RuCu2Co3 (P3m1)

This crystal was derived from RuRh2Co3 (P3m1; itself made from Co by substitution) by replacing Rh by Cu.

How was it computed?
PBE: plane-wave DFT (VASP), gave the structure
MACE-MPA-0: machine-learned potential, relaxed for itself

Computing times, on virtual CPUs of a shared server
Method | k-points | One run
PBE (VASP) | 18×18×3 | 1.8 min on 8 CPUs
MACE-MPA-0 | n/a | under 1 s on 1 CPU
One run is the wall time to compute the 6-atom cell from scratch, at fixed geometry with those k-points, plus any analysis of its bands, orbitals and charges, which differs between methods.

The density of states is a broadened average over interpolated bands, and can be 20% or more from the value at the Fermi level itself. Bulk RuCu2Co3 was computed with parallel spins. At its relaxed geometry under PBE, one antiparallel start ends about 190 meV per magnetic atom higher, and no other order was tried.

Where are the atoms?
The crystal is trigonal (P3m1). Its primitive cell in POSCAR format:
RuCu2Co3
1.0
2.5744 0 0
-1.2872 2.2295 0
0 0 12.4088
Co Ru Cu
3 1 2
Direct
0.6667 0.3333 0.0741
0.6667 0.3333 0.7582
0 0 0.9186
0 0 0.5938
0 0 0.2427
0.6667 0.3333 0.4127

What does the calculation predict?
Property | PBE | MACE-MPA-0
Formation energy (eV/atom) | 0.120 | 0.112
Spin moment per atom (μB) | 0.74 | n/a
Volume per atom (Å³) | 11.87 | 11.86
Bulk modulus (GPa) | n/a | 186
Density of states at E_F (states/eV per atom) | 0.91 | n/a

It has no band gap in PBE, and the states at the Fermi level are mainly Co d and Ru d.

What is known of its stability?
At 0 K, MACE-MPA-0 finds no imaginary vibration at the zone centre. In PBE it is unstable against its elements.